Relaxed structures from a DFT study of K on Zr's site in ZrO2 (Pca21)

They can include metastable forms and reference structures, such as a clean host or a free molecule. Learned potentials proposed many of the starting structures, and made any amorphous part.

A periodic cell (KO64Zr31, charge +3), relaxed in r2SCAN:
96
Lattice="10.5722 0 0 5.2861 -10.1442 0 5.2861 0 -10.1948" pbc="T T T"
Zr 15.996 -3.849 -10.167
Zr 16.081 -9.119 -10.143
K 10.824 -8.564 -10.11
Zr 13.316 -6.045 -10.068
Zr 13.266 -1.407 -9.976
O 19.775 -10.086 -8.99
O 14.708 -10.025 -8.854
O 17.196 -5.226 -8.917
O 9.228 -4.886 -8.911
O 14.576 -4.86 -8.887
O 11.931 -0.235 -8.851
O 11.854 -5.345 -8.804
O 6.821 -0.181 -8.822
O 16.697 -7.899 -8.503
O 8.846 -7.371 -8.532
O 11.336 -2.869 -8.458
O 13.903 -7.306 -8.42
O 6.013 -2.833 -8.421
O 8.671 -2.24 -8.39
O 13.939 -2.275 -8.253
Zr 18.371 -9.011 -7.692
Zr 15.686 -6.294 -7.666
Zr 5.168 -1.106 -7.711
Zr 13.269 -9.14 -7.621
Zr 7.701 -3.857 -7.635
Zr 12.996 -3.92 -7.573
Zr 10.426 -1.288 -7.553
Zr 10.231 -6.154 -7.499
O 11.514 -7.945 -7.329
O 9.183 -9.946 -6.403
O 6.458 -5.275 -6.357
O 14.439 -4.876 -6.359
O 11.815 -0.182 -6.366
O 11.751 -5.253 -6.296
O 9.092 -4.888 -6.337
O 6.561 -0.234 -6.306
O 14.464 -10.024 -6.189
O 12.362 -7.857 -6.105
O 15.101 -7.358 -6.002
O 7.195 -7.946 -5.873
O 9.754 -7.248 -5.768
O 7.22 -2.918 -5.809
O 12.474 -2.881 -5.843
O 9.835 -2.269 -5.831
O 4.626 -2.181 -5.842
Zr 10.707 -9.01 -5.165
Zr 16.091 -8.925 -5.081
Zr 13.402 -6.165 -5.138
Zr 5.462 -3.873 -5.098
Zr 13.428 -1.228 -5.146
Zr 8.038 -6.293 -5.027
Zr 10.706 -3.894 -5.037
Zr 8.063 -1.283 -4.952
O 12.106 -0.21 -3.858
O 9.436 -9.995 -3.846
O 6.7 -5.257 -3.768
O 12.059 -5.288 -3.765
O 9.392 -4.944 -3.784
O 14.635 -4.947 -3.819
O 14.035 -7.496 -3.731
O 6.776 -0.104 -3.748
O 9.523 0.001 -3.749
O 11.347 -7.838 -3.514
O 11.377 -2.916 -3.351
O 6.106 -7.957 -3.256
O 8.721 -7.299 -3.29
O 6.09 -2.86 -3.296
O 8.741 -2.336 -3.269
O 3.452 -2.219 -3.317
Zr 7.909 -9.067 -2.652
Zr 5.02 -6.362 -2.594
Zr 10.446 -6.275 -2.558
Zr 7.805 -3.921 -2.561
Zr 13.094 -3.874 -2.555
Zr 5.221 -1.199 -2.557
Zr 12.933 -8.654 -2.446
O 14.623 -9.95 -2.295
Zr 10.777 -1.335 -2.313
O 9.34 -10.019 -1.282
O 11.76 -5.128 -1.256
O 1.493 -0.126 -1.302
O 14.386 -7.452 -1.246
O 6.359 -5.559 -1.151
O 3.824 -4.897 -1.237
O 9.171 -4.927 -1.236
O 6.741 -0.164 -1.174
O 11.879 -7.643 -0.964
O 12.338 -2.69 -0.898
O 8.014 -7.898 -0.794
O 9.464 -7.512 -0.762
O 4.588 -2.248 -0.763
O 7.225 -3.124 -0.673
O 9.784 -2.083 -0.64
Zr 13.279 -6.228 -0.004
Zr 5.367 -3.955 -0.008
Zr 2.831 -1.143 0.001

A periodic cell (KO64Zr31, charge +3), relaxed in r2SCAN:
96
Lattice="10.5722 0 0 5.2861 -10.1442 0 5.2861 0 -10.1948" pbc="T T T"
Zr 10.793 -3.985 -10.153
Zr 15.948 -3.856 -10.188
Zr 13.403 -1.239 -10.121
Zr 8.156 -1.334 -10.034
K 10.619 -8.323 -9.812
Zr 18.265 -6.472 -9.836
O 6.819 -0.162 -8.979
O 14.796 -10.077 -8.911
O 11.927 -5.456 -8.891
O 14.595 -4.957 -8.902
O 9.191 -4.888 -8.888
O 11.99 -0.234 -8.87
O 19.832 -10.087 -8.822
O 17.124 -5.177 -8.814
O 16.828 -7.766 -8.645
O 14.047 -7.438 -8.525
O 6.097 -2.775 -8.488
O 14.007 -2.35 -8.444
O 8.836 -7.373 -8.329
O 11.298 -3.002 -8.345
O 8.73 -2.22 -8.27
Zr 13.26 -9.155 -7.749
Zr 13.065 -3.955 -7.657
Zr 5.159 -1.146 -7.691
Zr 18.38 -9.065 -7.636
Zr 15.652 -6.278 -7.621
Zr 7.716 -3.877 -7.612
Zr 10.525 -1.281 -7.566
Zr 10.303 -6.086 -7.501
O 11.569 -7.894 -7.338
O 14.498 -10.014 -6.383
O 14.444 -4.907 -6.358
O 6.565 -0.201 -6.394
O 9.166 -9.946 -6.308
O 6.477 -5.258 -6.335
O 11.813 -5.259 -6.297
O 9.142 -4.84 -6.321
O 11.838 -0.19 -6.301
O 12.415 -7.884 -6.115
O 17.74 -7.914 -5.949
O 15.052 -7.358 -5.916
O 12.519 -2.854 -5.887
O 4.586 -2.173 -5.872
O 7.21 -2.874 -5.841
O 9.819 -7.199 -5.725
O 9.904 -2.184 -5.737
Zr 10.68 -8.998 -5.143
Zr 16.045 -8.969 -5.083
Zr 8.069 -6.291 -5.076
Zr 13.423 -6.179 -5.056
Zr 10.76 -3.883 -5.063
Zr 5.466 -3.817 -5.097
Zr 8.073 -1.184 -5.126
Zr 13.392 -1.214 -5.055
O 14.619 -9.965 -3.864
O 6.693 -0.176 -3.86
O 9.402 -9.959 -3.781
O 6.766 -5.193 -3.816
O 12.07 -5.243 -3.755
O 9.403 -4.877 -3.783
O 14.676 -4.906 -3.84
O 12.022 -0.207 -3.671
O 11.412 -7.872 -3.46
O 6.151 -7.845 -3.464
O 14.066 -7.338 -3.407
O 8.735 -7.273 -3.32
O 6.018 -2.879 -3.273
O 11.359 -2.906 -3.318
O 3.4 -2.262 -3.337
O 8.604 -2.212 -3.331
Zr 13.031 -8.943 -2.668
Zr 5.262 -6.232 -2.726
Zr 10.332 -1.289 -2.661
Zr 7.843 -8.873 -2.554
Zr 10.478 -6.241 -2.572
Zr 7.801 -3.887 -2.505
Zr 13.034 -3.848 -2.502
Zr 5.106 -1.241 -2.526
O 15.856 -9.86 -1.394
O 14.382 -9.986 -1.291
O 6.538 -5.308 -1.288
O 9.18 -4.929 -1.261
O 6.498 -0.234 -1.279
O 8.995 -10.113 -1.232
O 11.809 -5.226 -1.184
O 3.992 -4.937 -1.238
O 7.308 -7.907 -0.9
O 9.932 -7.359 -0.852
O 4.124 -6.386 -0.909
O 12.377 -2.731 -0.851
O 12.548 -8.026 -0.845
O 4.51 -2.4 -0.78
O 9.772 -2.247 -0.845
O 7.194 -2.938 -0.669
Zr 8.146 -6.321 -0.061
Zr 10.747 -9.028 -0.047

A periodic cell (KO64Zr31, atomic moments summing to 0.9 μB), relaxed in r2SCAN:
96
Lattice="10.5722 0 0 5.2861 -10.1442 0 5.2861 0 -10.1948" pbc="T T T"
Zr 13.32 -1.213 -10.192
Zr 13.487 -6.117 -10.053
Zr 18.43 -6.406 -9.983
O 12.368 -7.89 -9.638
O 14.623 -9.907 -8.962
O 11.89 -0.176 -8.967
O 19.72 -10.064 -8.868
O 11.984 -5.214 -8.869
O 14.652 -4.863 -8.904
O 9.3 -4.839 -8.898
O 6.712 -0.283 -8.885
O 17.254 -5.172 -8.843
O 16.765 -7.774 -8.594
O 11.488 -7.789 -8.451
O 5.988 -2.873 -8.355
O 11.288 -2.868 -8.389
O 13.924 -2.257 -8.371
O 8.635 -2.144 -8.355
O 8.764 -7.316 -8.339
O 14.074 -7.18 -8.116
Zr 13.087 -8.994 -7.725
Zr 18.348 -9.036 -7.69
Zr 10.395 -1.186 -7.704
Zr 5.13 -1.125 -7.731
Zr 15.761 -6.231 -7.579
Zr 10.37 -6.11 -7.635
Zr 13.055 -3.861 -7.595
Zr 7.769 -3.806 -7.633
O 9.189 -9.928 -6.371
O 14.483 -9.921 -6.408
O 9.161 -4.859 -6.35
O 14.465 -4.864 -6.362
O 6.53 -0.158 -6.405
O 11.82 -0.193 -6.445
O 6.556 -5.24 -6.32
O 11.781 -5.249 -6.328
O 9.893 -7.256 -5.866
O 9.885 -2.188 -5.861
O 7.225 -7.971 -5.834
O 12.523 -7.974 -5.819
O 7.22 -2.86 -5.81
O 12.501 -2.901 -5.79
O 4.6 -2.182 -5.841
O 15.248 -7.21 -5.707
Zr 13.421 -1.212 -5.17
Zr 10.755 -8.964 -5.138
Zr 16.023 -8.986 -5.122
Zr 8.112 -6.29 -5.102
Zr 13.388 -6.277 -5.12
Zr 5.455 -3.87 -5.106
Zr 10.719 -3.873 -5.058
Zr 8.122 -1.177 -5.136
O 11.991 -0.22 -3.952
O 9.353 -10.01 -3.858
O 14.659 -9.982 -3.873
O 14.621 -4.886 -3.852
O 6.7 -0.243 -3.86
O 6.726 -5.274 -3.823
O 11.998 -5.3 -3.792
O 9.368 -4.959 -3.816
O 8.669 -2.282 -3.372
O 11.244 -7.993 -3.28
O 8.626 -7.32 -3.282
O 13.957 -7.309 -3.317
O 3.33 -2.214 -3.299
O 5.989 -2.934 -3.247
O 11.262 -2.924 -3.231
O 6.021 -8.015 -3.117
Zr 7.798 -9.129 -2.708
Zr 5.139 -6.226 -2.654
Zr 13.027 -9.011 -2.636
Zr 7.796 -3.928 -2.561
Zr 13.034 -3.905 -2.556
Zr 5.112 -1.249 -2.555
Zr 10.397 -6.286 -2.542
Zr 10.395 -1.188 -2.522
O 8.901 -0.078 -1.467
O 1.371 -0.277 -1.439
O 9.128 -9.909 -1.302
O 6.621 -5.392 -1.251
O 9.228 -4.84 -1.27
O 3.991 -4.726 -1.319
O 6.41 -0.222 -1.3
O 11.801 -5.333 -1.219
O 12.514 -8.027 -0.808
O 4.363 -6.694 -0.775
O 9.682 -7.316 -0.723
O 1.948 -2.921 -0.718
O 7.222 -2.947 -0.748
O 4.57 -2.183 -0.71
O 9.884 -2.174 -0.69
K 5.133 -8.851 -0.243
Zr 10.718 -9.003 -0.073
Zr 5.467 -3.911 -0.02
Zr 10.768 -3.846 -0.006
Zr 2.735 -1.14 -0.041

A periodic cell (KO64Zr31, charge +3), relaxed in HSE06:
96
Lattice="10.5722 0 0 5.2861 -10.1442 0 5.2861 0 -10.1948" pbc="T T T"
Zr 16.093 -9.175 -10.18
Zr 10.694 -3.897 -10.101
Zr 13.29 -6.112 -9.895
Zr 18.222 -6.535 -9.815
O 14.663 -9.996 -8.902
O 14.619 -4.849 -8.852
O 6.772 -0.176 -8.854
O 5.336 -0.111 -8.925
O 12.22 -0.018 -8.93
O 17.211 -5.188 -8.77
O 9.316 -4.972 -8.836
O 12.009 -5.005 -8.784
O 16.785 -7.704 -8.605
O 8.863 -7.556 -8.527
O 11.685 -7.537 -8.512
O 6.057 -2.898 -8.483
O 11.359 -2.666 -8.476
O 8.674 -2.244 -8.477
O 14.019 -2.097 -8.364
O 14.156 -7.286 -8.339
Zr 13.037 -8.828 -7.611
Zr 10.459 -6.241 -7.614
Zr 7.8 -3.837 -7.622
Zr 10.343 -1.187 -7.586
Zr 18.309 -8.888 -7.459
Zr 15.686 -6.188 -7.533
Zr 13.071 -3.714 -7.546
Zr 5.34 -1.431 -7.365
O 9.11 -10.037 -6.464
O 11.691 -0.105 -6.377
O 14.391 -9.906 -6.305
O 6.514 -5.187 -6.266
O 11.735 -5.195 -6.289
O 9.105 -4.864 -6.283
O 14.389 -4.879 -6.331
O 6.494 -0.054 -6.31
O 9.754 -7.343 -5.978
O 6.972 -2.646 -6.036
O 12.437 -7.855 -5.87
O 12.346 -2.784 -5.854
O 9.714 -2.248 -5.925
O 17.672 -7.88 -5.824
O 15.143 -7.228 -5.778
O 4.403 -2.312 -5.754
Zr 10.705 -8.91 -5.083
Zr 8.114 -6.252 -5.062
Zr 13.342 -6.245 -5.052
Zr 10.663 -3.866 -5.054
Zr 8.073 -1.163 -5.072
Zr 13.304 -1.166 -5.124
Zr 15.922 -8.954 -5.022
Zr 5.427 -3.909 -5.032
O 9.345 -10.025 -3.883
O 11.974 -0.155 -3.891
O 14.641 -10.041 -3.774
O 6.746 -5.273 -3.753
O 9.371 -4.953 -3.766
O 14.616 -4.912 -3.798
O 6.683 -0.21 -3.794
O 11.977 -5.255 -3.747
O 11.311 -7.929 -3.355
O 8.732 -7.382 -3.42
O 14.017 -7.415 -3.369
O 8.631 -2.319 -3.397
O 6.019 -2.937 -3.295
O 11.26 -2.86 -3.28
O 3.301 -2.221 -3.307
O 6.06 -7.983 -3.109
Zr 5.187 -6.242 -2.696
Zr 7.867 -9.108 -2.645
Zr 13.027 -9.031 -2.575
Zr 10.396 -6.281 -2.561
Zr 5.108 -1.275 -2.588
Zr 7.817 -3.908 -2.494
Zr 12.961 -3.837 -2.539
Zr 10.414 -1.161 -2.435
O 1.396 -0.284 -1.37
O 9.235 -10.073 -1.317
O 14.256 -10.127 -1.276
O 11.678 -5.355 -1.161
O 9.079 -5.025 -1.208
O 3.897 -4.878 -1.199
O 6.452 -0.371 -1.228
O 6.403 -5.457 -1.113
O 3.926 -6.299 -0.997
O 12.318 -8.01 -0.872
O 8.152 -7.848 -0.841
O 9.564 -7.533 -0.796
O 12.429 -2.925 -0.77
O 4.477 -2.356 -0.847
O 9.748 -2.339 -0.838
O 7.163 -2.98 -0.748
K 5.322 -8.45 -0.327
Zr 2.805 -1.234 -0.101
Zr 10.694 -3.907 0
Zr 8.048 -1.336 -0.02

A periodic cell (KO64Zr31, charge +2, net moment 1 μB), relaxed in HSE06:
96
Lattice="10.5722 0 0 5.2861 -10.1442 0 5.2861 0 -10.1948" pbc="T T T"
Zr 10.799 -3.879 -10.156
Zr 16.048 -3.827 -10.191
Zr 13.347 -1.211 -10.181
Zr 13.513 -6.063 -10.084
Zr 18.251 -6.461 -9.838
O 12.252 -7.843 -9.481
O 11.922 -0.157 -8.957
O 19.773 -10.052 -8.9
O 14.661 -9.939 -8.943
O 14.635 -4.862 -8.898
O 9.254 -4.838 -8.893
O 11.987 -5.229 -8.845
O 17.179 -5.149 -8.795
O 6.764 -0.241 -8.85
O 16.819 -7.721 -8.632
O 11.48 -7.797 -8.425
O 8.847 -7.364 -8.409
O 11.299 -2.869 -8.393
O 6.018 -2.824 -8.4
O 13.928 -2.255 -8.382
O 8.658 -2.153 -8.366
O 14.071 -7.27 -8.264
Zr 18.382 -9.054 -7.68
Zr 10.415 -1.201 -7.678
Zr 5.136 -1.115 -7.738
Zr 13.142 -9.085 -7.638
Zr 10.321 -6.038 -7.582
Zr 13.059 -3.851 -7.571
Zr 7.75 -3.778 -7.619
Zr 15.702 -6.236 -7.548
O 14.489 -9.979 -6.38
O 9.191 -9.948 -6.376
O 14.416 -4.928 -6.36
O 6.525 -0.163 -6.384
O 11.823 -0.182 -6.437
O 6.508 -5.232 -6.312
O 11.746 -5.218 -6.301
O 9.123 -4.866 -6.336
O 7.209 -7.953 -5.875
O 12.508 -7.953 -5.882
O 9.869 -7.272 -5.896
O 4.583 -2.22 -5.889
O 9.879 -2.222 -5.871
O 15.205 -7.274 -5.767
O 7.21 -2.855 -5.815
O 12.492 -2.885 -5.797
Zr 13.438 -1.228 -5.164
Zr 10.762 -8.961 -5.136
Zr 16.048 -9.008 -5.109
Zr 8.119 -6.314 -5.095
Zr 13.366 -6.297 -5.078
Zr 5.45 -3.858 -5.109
Zr 8.138 -1.217 -5.091
Zr 10.718 -3.861 -5.026
O 9.39 -10.038 -3.854
O 14.694 -10.012 -3.863
O 14.646 -4.907 -3.851
O 6.723 -0.232 -3.857
O 12.034 -0.218 -3.94
O 6.752 -5.269 -3.827
O 12.02 -5.28 -3.764
O 9.386 -4.978 -3.801
O 8.701 -2.306 -3.364
O 11.287 -7.957 -3.328
O 8.659 -7.352 -3.316
O 14.015 -7.356 -3.341
O 6.021 -2.934 -3.267
O 3.362 -2.25 -3.324
O 6.067 -8.011 -3.159
O 11.296 -2.903 -3.229
Zr 5.218 -6.238 -2.758
Zr 7.847 -9.15 -2.709
Zr 13.023 -9.022 -2.643
Zr 7.81 -3.917 -2.56
Zr 13.003 -3.877 -2.55
Zr 10.41 -6.295 -2.534
Zr 5.125 -1.275 -2.545
Zr 10.42 -1.164 -2.485
O 8.909 -0.073 -1.462
O 1.351 -0.192 -1.4
O 9.137 -9.962 -1.287
O 4.058 -4.873 -1.275
O 9.226 -4.84 -1.263
O 6.406 -0.234 -1.293
O 6.607 -5.465 -1.24
O 11.798 -5.313 -1.188
O 4.085 -6.265 -0.937
O 12.509 -8.035 -0.823
O 9.659 -7.336 -0.755
O 4.545 -2.271 -0.755
O 7.223 -2.963 -0.748
O 1.941 -2.902 -0.744
O 9.88 -2.178 -0.707
K 4.981 -8.605 -0.356
Zr 10.722 -9.021 -0.07
Zr 2.732 -1.14 -0.016

A periodic cell (KO64Zr31, charge +1), relaxed in HSE06:
96
Lattice="10.5722 0 0 5.2861 -10.1442 0 5.2861 0 -10.1948" pbc="T T T"
Zr 10.797 -3.888 -10.159
Zr 16.031 -3.843 -10.186
Zr 13.34 -1.209 -10.187
Zr 13.499 -6.139 -10.027
Zr 18.26 -6.472 -9.841
O 12.331 -7.879 -9.614
O 14.632 -9.926 -8.967
O 11.904 -0.161 -8.964
O 19.75 -10.063 -8.89
O 9.287 -4.853 -8.88
O 14.646 -4.877 -8.89
O 6.732 -0.278 -8.88
O 12.002 -5.208 -8.847
O 17.201 -5.152 -8.794
O 16.808 -7.726 -8.639
O 11.507 -7.777 -8.435
O 8.806 -7.357 -8.379
O 6.011 -2.844 -8.387
O 11.306 -2.85 -8.399
O 13.937 -2.265 -8.389
O 8.659 -2.162 -8.386
O 14.115 -7.224 -8.149
Zr 18.368 -9.054 -7.679
Zr 13.086 -8.999 -7.724
Zr 10.392 -1.182 -7.691
Zr 5.144 -1.119 -7.738
Zr 10.37 -6.099 -7.614
Zr 13.067 -3.855 -7.578
Zr 7.774 -3.787 -7.616
Zr 15.732 -6.224 -7.531
O 9.185 -9.946 -6.374
O 14.484 -9.935 -6.407
O 11.819 -0.185 -6.447
O 6.521 -0.14 -6.407
O 6.546 -5.216 -6.299
O 11.765 -5.231 -6.311
O 9.152 -4.872 -6.339
O 14.445 -4.891 -6.346
O 7.21 -7.95 -5.878
O 9.884 -7.274 -5.888
O 4.587 -2.203 -5.87
O 9.877 -2.208 -5.878
O 12.524 -7.958 -5.825
O 12.491 -2.886 -5.801
O 7.213 -2.835 -5.828
O 15.244 -7.222 -5.688
Zr 13.429 -1.222 -5.163
Zr 10.768 -8.961 -5.135
Zr 16.037 -9.001 -5.122
Zr 8.132 -6.307 -5.105
Zr 13.382 -6.292 -5.082
Zr 5.461 -3.85 -5.102
Zr 8.134 -1.181 -5.125
Zr 10.716 -3.871 -5.049
O 12.018 -0.211 -3.953
O 9.376 -10.032 -3.856
O 14.682 -10.002 -3.873
O 6.721 -0.231 -3.866
O 6.756 -5.273 -3.821
O 12.016 -5.283 -3.77
O 9.386 -4.974 -3.803
O 14.649 -4.888 -3.831
O 8.686 -2.298 -3.376
O 11.27 -7.972 -3.301
O 8.647 -7.348 -3.31
O 13.996 -7.336 -3.311
O 6.016 -2.933 -3.265
O 3.343 -2.244 -3.321
O 11.289 -2.909 -3.24
O 6.054 -8.016 -3.147
Zr 7.826 -9.152 -2.711
Zr 5.219 -6.236 -2.745
Zr 13.022 -9.012 -2.644
Zr 12.992 -3.88 -2.551
Zr 5.115 -1.274 -2.552
Zr 10.395 -6.296 -2.527
Zr 7.812 -3.919 -2.544
Zr 10.398 -1.173 -2.5
O 8.911 -0.068 -1.462
O 1.346 -0.236 -1.423
O 9.129 -9.967 -1.3
O 4.031 -4.908 -1.251
O 9.207 -4.867 -1.255
O 6.402 -0.241 -1.301
O 6.588 -5.423 -1.243
O 11.78 -5.324 -1.188
O 4.122 -6.303 -0.9
O 12.513 -8.048 -0.816
O 4.539 -2.285 -0.774
O 9.676 -7.347 -0.743
O 1.933 -2.921 -0.741
O 7.221 -2.946 -0.75
O 9.871 -2.191 -0.717
K 5.014 -8.623 -0.288
Zr 10.717 -9.026 -0.081
Zr 2.717 -1.144 -0.031

A periodic cell (KO64Zr31, net moment 1 μB), relaxed in HSE06:
96
Lattice="10.5722 0 0 5.2861 -10.1442 0 5.2861 0 -10.1948" pbc="T T T"
Zr 10.769 -3.907 -10.158
Zr 15.981 -3.873 -10.172
Zr 13.39 -1.184 -10.192
Zr 18.289 -6.465 -9.851
O 14.688 -9.989 -8.937
O 11.953 -5.355 -8.895
O 9.243 -4.881 -8.88
O 14.62 -4.918 -8.888
O 6.774 -0.199 -8.86
O 11.939 -0.191 -8.936
O 19.778 -10.092 -8.828
O 17.17 -5.173 -8.816
O 16.811 -7.748 -8.603
O 8.823 -7.378 -8.38
O 13.996 -7.363 -8.442
O 11.289 -2.931 -8.366
O 6.013 -2.83 -8.386
O 13.945 -2.301 -8.399
O 8.667 -2.187 -8.358
Zr 13.132 -9.07 -7.655
Zr 18.368 -9.063 -7.66
O 11.349 -7.986 -7.682
Zr 10.419 -1.224 -7.662
Zr 5.143 -1.141 -7.681
Zr 15.65 -6.254 -7.612
Zr 13.059 -3.904 -7.636
Zr 7.757 -3.827 -7.631
Zr 10.354 -6.134 -7.543
O 14.481 -9.998 -6.38
O 14.414 -4.915 -6.356
O 11.82 -0.192 -6.413
O 9.175 -9.941 -6.326
O 6.476 -5.245 -6.345
O 11.779 -5.233 -6.301
O 9.134 -4.878 -6.338
O 6.542 -0.228 -6.335
O 7.208 -7.937 -5.908
O 15.136 -7.303 -5.869
O 4.585 -2.195 -5.855
O 12.534 -7.953 -5.847
O 7.237 -2.879 -5.818
O 12.516 -2.871 -5.819
O 9.885 -2.215 -5.839
O 9.855 -7.208 -5.728
Zr 10.74 -8.966 -5.132
Zr 16.064 -8.989 -5.123
Zr 8.11 -6.3 -5.072
Zr 13.399 -6.23 -5.052
Zr 5.473 -3.842 -5.117
Zr 8.118 -1.202 -5.082
Zr 13.407 -1.199 -5.085
Zr 10.742 -3.859 -5.041
O 14.679 -9.966 -3.861
O 12.017 -0.154 -3.883
O 9.403 -9.998 -3.813
O 6.764 -5.225 -3.827
O 12.044 -5.239 -3.765
O 9.392 -4.897 -3.795
O 14.687 -4.889 -3.834
O 6.739 -0.189 -3.835
O 6.043 -7.929 -3.352
O 11.335 -7.937 -3.329
O 8.683 -7.296 -3.307
O 14.013 -7.304 -3.341
O 6.03 -2.874 -3.302
O 3.359 -2.233 -3.3
O 8.682 -2.231 -3.32
O 11.314 -2.874 -3.239
Zr 5.25 -6.215 -2.727
Zr 13.073 -8.995 -2.615
Zr 10.429 -6.281 -2.556
Zr 7.783 -8.989 -2.52
Zr 7.803 -3.87 -2.526
Zr 12.983 -3.84 -2.496
Zr 5.127 -1.221 -2.55
Zr 10.423 -1.124 -2.494
O 14.307 -10.112 -1.393
O 1.369 -0.333 -1.372
O 9.181 -9.978 -1.259
O 6.502 -5.229 -1.301
O 9.152 -4.899 -1.259
O 6.458 -0.225 -1.287
O 11.775 -5.278 -1.209
O 3.971 -4.994 -1.218
O 7.338 -7.821 -0.906
O 4.192 -6.383 -0.864
O 12.584 -8.056 -0.784
O 9.95 -7.276 -0.761
O 4.52 -2.316 -0.789
O 1.935 -2.944 -0.688
O 7.207 -2.892 -0.712
O 9.86 -2.216 -0.739
Zr 10.736 -9.013 -0.059
K 5.245 -8.622 0.001
Zr 8.128 -6.284 -0.024
Zr 2.752 -1.157 -0.015

A periodic cell (KO64Zr31, charge -1), relaxed in HSE06:
96
Lattice="10.5722 0 0 5.2861 -10.1442 0 5.2861 0 -10.1948" pbc="T T T"
Zr 15.991 -3.865 -10.159
Zr 13.372 -1.181 -10.189
Zr 10.76 -3.893 -10.135
Zr 18.34 -6.434 -9.889
O 14.652 -9.965 -8.94
O 12.01 -5.272 -8.913
O 9.289 -4.875 -8.873
O 14.655 -4.91 -8.884
O 11.924 -0.186 -8.937
O 19.764 -10.085 -8.828
O 17.211 -5.174 -8.82
O 6.761 -0.234 -8.844
O 16.773 -7.769 -8.587
O 8.747 -7.346 -8.356
O 14.021 -7.329 -8.417
O 11.303 -2.891 -8.37
O 6.018 -2.839 -8.38
O 13.956 -2.3 -8.41
O 8.672 -2.199 -8.376
O 11.404 -7.862 -8.015
Zr 18.361 -9.053 -7.661
Zr 10.389 -1.194 -7.67
Zr 5.136 -1.139 -7.685
Zr 13.02 -8.977 -7.639
Zr 15.675 -6.252 -7.615
Zr 10.423 -6.227 -7.593
Zr 13.073 -3.901 -7.624
Zr 7.785 -3.842 -7.62
O 14.464 -9.986 -6.388
O 11.81 -0.194 -6.416
O 9.163 -9.948 -6.322
O 11.791 -5.256 -6.319
O 6.495 -5.237 -6.346
O 9.142 -4.884 -6.328
O 14.423 -4.919 -6.346
O 6.502 -0.187 -6.337
O 7.215 -7.941 -5.898
O 4.575 -2.206 -5.86
O 15.17 -7.283 -5.844
O 9.892 -7.242 -5.769
O 7.226 -2.857 -5.827
O 12.51 -2.88 -5.811
O 9.876 -2.218 -5.848
O 12.594 -8.02 -5.648
Zr 10.755 -8.958 -5.085
Zr 16.052 -8.994 -5.134
Zr 8.131 -6.298 -5.097
Zr 5.465 -3.854 -5.118
Zr 10.735 -3.885 -5.076
Zr 8.117 -1.182 -5.097
Zr 13.404 -1.199 -5.09
Zr 13.396 -6.291 -5.044
O 14.676 -9.964 -3.86
O 12.009 -0.165 -3.889
O 9.394 -10.011 -3.804
O 12.029 -5.264 -3.772
O 6.77 -5.24 -3.837
O 9.391 -4.9 -3.796
O 14.688 -4.879 -3.805
O 6.734 -0.215 -3.818
O 6.035 -7.944 -3.351
O 8.691 -7.311 -3.341
O 14.02 -7.281 -3.263
O 6.023 -2.879 -3.307
O 3.353 -2.238 -3.3
O 8.683 -2.233 -3.334
O 11.301 -7.963 -3.248
O 11.312 -2.891 -3.249
Zr 5.259 -6.221 -2.713
Zr 13.065 -8.989 -2.613
Zr 7.777 -8.991 -2.534
Zr 10.412 -6.275 -2.542
Zr 7.793 -3.868 -2.533
Zr 12.972 -3.852 -2.517
Zr 5.125 -1.225 -2.54
Zr 10.415 -1.14 -2.506
O 14.285 -10.138 -1.408
O 1.361 -0.336 -1.379
O 9.165 -9.974 -1.259
O 6.48 -5.184 -1.313
O 9.129 -4.903 -1.254
O 6.442 -0.208 -1.278
O 11.751 -5.27 -1.214
O 3.929 -5.091 -1.166
O 7.331 -7.786 -0.944
O 12.599 -8.047 -0.766
O 4.308 -6.442 -0.794
O 4.522 -2.311 -0.788
O 9.937 -7.267 -0.745
O 1.952 -2.951 -0.697
O 7.206 -2.866 -0.734
O 9.868 -2.218 -0.741
Zr 10.72 -9.001 -0.044
K 5.247 -8.673 -0.044
Zr 8.122 -6.281 -0.001
Zr 2.742 -1.146 -0.004
